Relaxed structures: RhCo3Pt2

Films of RhCo3Pt2 with (10-10) faces were cut to different thicknesses. Each has the bulk's composition, and bare surfaces. The in-plane lattice was held at the bulk's, and all atoms relaxed.

RhCo3Pt2 (P-3m1), spin-polarized, relaxed in PBEsol (Quantum ESPRESSO):
{"group": "P-3m1", "cell": {"a": 2.65, "c": 12.669}, "sites": [["Co", "1b", 0, 0, 0.5], ["Co", "2d", "1/3", "2/3", 0.163], ["Pt", "2d", "1/3", "2/3", 0.6679], ["Rh", "1a", 0, 0, 0]]}

The (10-10) surface of RhCo3Pt2 (P-3m1), 4.6 Å film, spin-polarized, relaxed in r2SCAN (VASP):
12
Lattice="2.6719 0 0 0 12.7759 0 0 0 16.8228" pbc="T T F"
Co 0 1.957 6.699
Pt 0 8.532 6.683
Rh 1.336 12.713 7.282
Co 1.336 6.464 7.398
Pt 0 4.255 7.735
Co 0 10.643 8.162
Co 1.336 2.133 8.661
Pt 1.336 8.521 9.088
Co 0 6.312 9.424
Rh 0 0.063 9.541
Pt 1.336 4.243 10.14
Co 1.336 10.819 10.124

The (10-10) surface of RhCo3Pt2 (P-3m1), 4.6 Å film, spin-polarized, relaxed in PBEsol (Quantum ESPRESSO):
12
Lattice="2.6493 0 0 0 12.6652 0 0 0 16.8228" pbc="T T F"
Co 0 1.961 6.692
Pt 0 8.467 6.717
Rh 1.325 12.616 7.297
Co 1.325 6.403 7.42
Pt 0 4.234 7.699
Co 0 10.549 8.167
Co 1.325 2.116 8.656
Pt 1.325 8.431 9.124
Co 0 6.262 9.402
Rh 0 0.049 9.526
Pt 1.325 4.198 10.106
Co 1.325 10.705 10.13

The (10-10) surface of RhCo3Pt2 (P-3m1), 9.2 Å film, spin-polarized, relaxed in r2SCAN (VASP):
24
Lattice="2.6719 0 0 0 12.7759 0 0 0 21.4102" pbc="T T F"
Pt 0 8.335 6.505
Co 0 1.919 6.797
Rh 1.336 12.654 7.282
Co 1.336 6.342 7.436
Pt 0 4.193 7.862
Co 0 10.61 8.164
Co 1.336 2.044 8.78
Pt 1.336 8.511 8.825
Co 0 6.351 9.59
Rh 0 12.755 9.558
Pt 1.336 4.224 10.249
Co 1.336 10.696 10.305
Co 0 2.08 11.105
Pt 0 8.552 11.162
Co 1.336 6.425 11.82
Rh 1.336 0.021 11.852
Pt 0 4.265 12.585
Co 0 10.732 12.63
Co 1.336 2.166 13.246
Pt 1.336 8.583 13.548
Co 0 6.434 13.975
Rh 0 0.122 14.128
Co 1.336 10.857 14.613
Pt 1.336 4.441 14.905

The (10-10) surface of RhCo3Pt2 (P-3m1), 9.2 Å film, spin-polarized, relaxed in PBEsol (Quantum ESPRESSO):
24
Lattice="2.6493 0 0 0 12.6652 0 0 0 21.4102" pbc="T T F"
Pt 0 8.328 6.555
Co 0 1.961 6.815
Rh 1.325 12.586 7.327
Co 1.325 6.325 7.462
Pt 0 4.201 7.853
Co 0 10.547 8.172
Co 1.325 2.05 8.794
Pt 1.325 8.461 8.86
Co 0 6.317 9.573
Rh 0 12.648 9.586
Pt 1.325 4.201 10.23
Co 1.325 10.589 10.328
Co 0 2.076 11.083
Pt 0 8.464 11.18
Rh 1.325 0.018 11.824
Co 1.325 6.348 11.837
Pt 0 4.205 12.551
Co 0 10.615 12.616
Co 1.325 2.118 13.239
Pt 1.325 8.465 13.557
Co 0 6.34 13.948
Rh 0 0.079 14.083
Co 1.325 10.704 14.595
Pt 1.325 4.338 14.855
